Relaxed structures: CaNi3

In CaNi3, a fraction x of the Ca atoms was replaced by Sr. Every composition used one cell of 12 atoms with 3 of these sites, and the atoms and the lattice relaxed.

CaNi3 (R-3m), spin-polarized, relaxed in r2SCAN (VASP):
{"group": "R-3m", "cell": {"a": 4.95, "c": 24.076}, "sites": [["Ca", "3a", 0, 0, 0], ["Ca", "6c", 0, 0, 0.1401], ["Ni", "3b", 0, 0, 0.5], ["Ni", "6c", 0, 0, 0.3323], ["Ni", "18h", 0.0023, 0.5012, 0.0804]]}

CaNi3 (R-3m), spin-polarized, relaxed in PBEsol (VASP):
{"group": "R-3m", "cell": {"a": 4.916, "c": 23.9}, "sites": [["Ca", "3a", 0, 0, 0], ["Ca", "6c", 0, 0, 0.1402], ["Ni", "3b", 0, 0, 0.5], ["Ni", "6c", 0, 0, 0.3324], ["Ni", "18h", 0.0019, 0.501, 0.0808]]}

Sr2CaNi9 (R3m), spin-polarized, relaxed in PBEsol (VASP):
{"group": "R3m", "cell": {"a": 5.022, "c": 24.101}, "sites": [["Ca", "3a", 0, 0, 0.8601], ["Ni", "3a", 0, 0, 0.3318], ["Ni", "3a", 0, 0, 0.5006], ["Ni", "3a", 0, 0, 0.6679], ["Ni", "9b", 0.0037, 0.5018, 0.08], ["Ni", "9b", 0.169, 0.338, 0.2529], ["Sr", "3a", 0, 0, 0.141], ["Sr", "3a", 0, 0, 0.9997]]}

SrNi3 (R-3m), spin-polarized, relaxed in r2SCAN (VASP):
{"group": "R-3m", "cell": {"a": 5.11, "c": 24.541}, "sites": [["Ni", "3b", 0, 0, 0.5], ["Ni", "6c", 0, 0, 0.3312], ["Ni", "18h", 0.0071, 0.5036, 0.0783], ["Sr", "3a", 0, 0, 0], ["Sr", "6c", 0, 0, 0.1401]]}

SrNi3 (R-3m), spin-polarized, relaxed in PBEsol (VASP):
{"group": "R-3m", "cell": {"a": 5.061, "c": 24.327}, "sites": [["Ni", "3b", 0, 0, 0.5], ["Ni", "6c", 0, 0, 0.3317], ["Ni", "18h", 0.0058, 0.5029, 0.0789], ["Sr", "3a", 0, 0, 0], ["Sr", "6c", 0, 0, 0.1402]]}
